Relaxed structures: LaNi2In

In LaNi2In, one In atom in 8 was replaced by Ga, Ag or Cd. All runs used one cell of 32 atoms, in which the atoms and the lattice relaxed.

Ga substituting for In in LaNi2In (Pmma), 1 in 8, relaxed in r2SCAN:
{"group": "Fmm2", "cell": {"a": 10.518, "b": 16.389, "c": 14.239}, "sites": [["Ga", "4a", 0, 0, 0.9017], ["In", "4a", 0, 0, 0.418], ["In", "8b", 0.25, 0.25, 0.0831], ["In", "8c", 0, 0.2471, 0.4174], ["In", "8d", 0.2466, 0, 0.5838], ["La", "8c", 0, 0.1217, 0.1071], ["La", "8c", 0, 0.1265, 0.6168], ["La", "16e", 0.2472, 0.1233, 0.8877], ["Ni", "8c", 0, 0.1242, 0.8082], ["Ni", "8c", 0, 0.1246, 0.2992], ["Ni", "8d", 0.1237, 0, 0.2493], ["Ni", "8d", 0.1261, 0, 0.7521], ["Ni", "16e", 0.1245, 0.2499, 0.2503], ["Ni", "16e", 0.2461, 0.1252, 0.1986]]}

Ga substituting for In in LaNi2In (Pmma), 1 in 8, relaxed in PBEsol:
{"group": "Fmm2", "cell": {"a": 10.38, "b": 16.216, "c": 14.106}, "sites": [["Ga", "4a", 0, 0, 0.9058], ["In", "4a", 0, 0, 0.4206], ["In", "8b", 0.25, 0.25, 0.0803], ["In", "8c", 0, 0.247, 0.4201], ["In", "8d", 0.2466, 0, 0.5809], ["La", "8c", 0, 0.1218, 0.1073], ["La", "8c", 0, 0.1263, 0.6171], ["La", "16e", 0.2473, 0.1234, 0.8875], ["Ni", "8c", 0, 0.1242, 0.8085], ["Ni", "8c", 0, 0.1246, 0.2995], ["Ni", "8d", 0.1239, 0, 0.2492], ["Ni", "8d", 0.126, 0, 0.7523], ["Ni", "16e", 0.1246, 0.2499, 0.7503], ["Ni", "16e", 0.2464, 0.1251, 0.198]]}

Ga substituting for In in LaNi2In (Pmma), 1 in 8, relaxed in HSE06:
{"group": "Fmm2", "cell": {"a": 10.59, "b": 16.347, "c": 14.152}, "sites": [["Ga", "4a", 0, 0, 0.9094], ["In", "4a", 0, 0, 0.4241], ["In", "8b", 0.25, 0.25, 0.0774], ["In", "8c", 0, 0.247, 0.423], ["In", "8d", 0.2459, 0, 0.5776], ["La", "8c", 0, 0.1216, 0.1123], ["La", "8c", 0, 0.1268, 0.6232], ["La", "16e", 0.2482, 0.1237, 0.8815], ["Ni", "8c", 0, 0.1238, 0.8179], ["Ni", "8c", 0, 0.1242, 0.3076], ["Ni", "8d", 0.1238, 0, 0.2488], ["Ni", "8d", 0.1253, 0, 0.7523], ["Ni", "16e", 0.1244, 0.2498, 0.2502], ["Ni", "16e", 0.2468, 0.125, 0.1898]]}

Ag substituting for In in LaNi2In (Pmma), 1 in 8, relaxed in r2SCAN:
{"group": "Fmm2", "cell": {"a": 10.468, "b": 16.43, "c": 14.282}, "sites": [["Ag", "4a", 0, 0, 0.9232], ["In", "4a", 0, 0, 0.4176], ["In", "8b", 0.25, 0.25, 0.0822], ["In", "8c", 0, 0.2484, 0.4157], ["In", "8d", 0.2478, 0, 0.0832], ["La", "8c", 0, 0.1247, 0.1132], ["La", "8c", 0, 0.1251, 0.6119], ["La", "16e", 0.2452, 0.1228, 0.8872], ["Ni", "8c", 0, 0.1239, 0.7992], ["Ni", "8c", 0, 0.1242, 0.3017], ["Ni", "8d", 0.1216, 0, 0.7497], ["Ni", "8d", 0.1258, 0, 0.2508], ["Ni", "16e", 0.1256, 0.2498, 0.2502], ["Ni", "16e", 0.2497, 0.1253, 0.6986]]}

Ag substituting for In in LaNi2In (Pmma), 1 in 8, relaxed in PBEsol:
{"group": "Fmm2", "cell": {"a": 10.335, "b": 16.246, "c": 14.149}, "sites": [["Ag", "4a", 0, 0, 0.9255], ["In", "4a", 0, 0, 0.4203], ["In", "8b", 0.25, 0.25, 0.0795], ["In", "8c", 0, 0.2481, 0.4186], ["In", "8d", 0.2476, 0, 0.08], ["La", "8c", 0, 0.1247, 0.1126], ["La", "8c", 0, 0.1249, 0.6129], ["La", "16e", 0.2453, 0.1227, 0.887], ["Ni", "8c", 0, 0.124, 0.8009], ["Ni", "8c", 0, 0.1243, 0.3017], ["Ni", "8d", 0.1226, 0, 0.7501], ["Ni", "8d", 0.1255, 0, 0.2504], ["Ni", "16e", 0.1254, 0.2499, 0.2502], ["Ni", "16e", 0.2496, 0.1252, 0.1979]]}

Ag substituting for In in LaNi2In (Pmma), 1 in 8, relaxed in HSE06:
{"group": "Fmm2", "cell": {"a": 10.541, "b": 16.38, "c": 14.215}, "sites": [["Ag", "4a", 0, 0, 0.9304], ["In", "4a", 0, 0, 0.4239], ["In", "8b", 0.25, 0.25, 0.0765], ["In", "8c", 0, 0.2486, 0.4207], ["In", "8d", 0.2472, 0, 0.077], ["La", "8c", 0, 0.1247, 0.1193], ["La", "8c", 0, 0.125, 0.6184], ["La", "16e", 0.2458, 0.1228, 0.8816], ["Ni", "8c", 0, 0.1236, 0.807], ["Ni", "8c", 0, 0.1239, 0.31], ["Ni", "8d", 0.1226, 0, 0.7497], ["Ni", "8d", 0.1258, 0, 0.2508], ["Ni", "16e", 0.126, 0.2497, 0.2506], ["Ni", "16e", 0.2496, 0.1253, 0.6896]]}

Cd substituting for In in LaNi2In (Pmma), 1 in 8, relaxed in r2SCAN:
{"group": "Fmm2", "cell": {"a": 10.507, "b": 16.425, "c": 14.314}, "sites": [["Cd", "4a", 0, 0, 0.921], ["In", "4a", 0, 0, 0.4175], ["In", "8b", 0.25, 0.25, 0.0827], ["In", "8c", 0, 0.2496, 0.9164], ["In", "8d", 0.248, 0, 0.0826], ["La", "8c", 0, 0.1249, 0.6121], ["La", "8c", 0, 0.1252, 0.1149], ["La", "16e", 0.2486, 0.1243, 0.8864], ["Ni", "8c", 0, 0.1243, 0.7996], ["Ni", "8c", 0, 0.1249, 0.303], ["Ni", "8d", 0.123, 0, 0.7494], ["Ni", "8d", 0.1257, 0, 0.2506], ["Ni", "16e", 0.1254, 0.2497, 0.2502], ["Ni", "16e", 0.2486, 0.125, 0.6981]]}

Cd substituting for In in LaNi2In (Pmma), 1 in 8, relaxed in PBEsol:
{"group": "Fmm2", "cell": {"a": 10.369, "b": 16.249, "c": 14.183}, "sites": [["Cd", "4a", 0, 0, 0.9234], ["In", "4a", 0, 0, 0.4201], ["In", "8b", 0.25, 0.25, 0.0801], ["In", "8c", 0, 0.2498, 0.9191], ["In", "8d", 0.248, 0, 0.0798], ["La", "8c", 0, 0.1249, 0.6126], ["La", "8c", 0, 0.1252, 0.1146], ["La", "16e", 0.2486, 0.1242, 0.8864], ["Ni", "8c", 0, 0.1243, 0.8005], ["Ni", "8c", 0, 0.1249, 0.3031], ["Ni", "8d", 0.1235, 0, 0.7495], ["Ni", "8d", 0.1255, 0, 0.2505], ["Ni", "16e", 0.1253, 0.2498, 0.2502], ["Ni", "16e", 0.2491, 0.125, 0.6976]]}

Cd substituting for In in LaNi2In (Pmma), 1 in 8, relaxed in HSE06:
{"group": "Fmm2", "cell": {"a": 10.587, "b": 16.332, "c": 14.276}, "sites": [["Cd", "4a", 0, 0, 0.9274], ["In", "4a", 0, 0, 0.4238], ["In", "8b", 0.25, 0.25, 0.0766], ["In", "8c", 0, 0.2493, 0.9222], ["In", "8d", 0.2476, 0, 0.0764], ["La", "8c", 0, 0.1248, 0.6186], ["La", "8c", 0, 0.1252, 0.1214], ["La", "16e", 0.2488, 0.1243, 0.8803], ["Ni", "8c", 0, 0.1241, 0.8078], ["Ni", "8c", 0, 0.1249, 0.3118], ["Ni", "8d", 0.1237, 0, 0.7493], ["Ni", "8d", 0.1256, 0, 0.2507], ["Ni", "16e", 0.1256, 0.2497, 0.2504], ["Ni", "16e", 0.2489, 0.1251, 0.689]]}
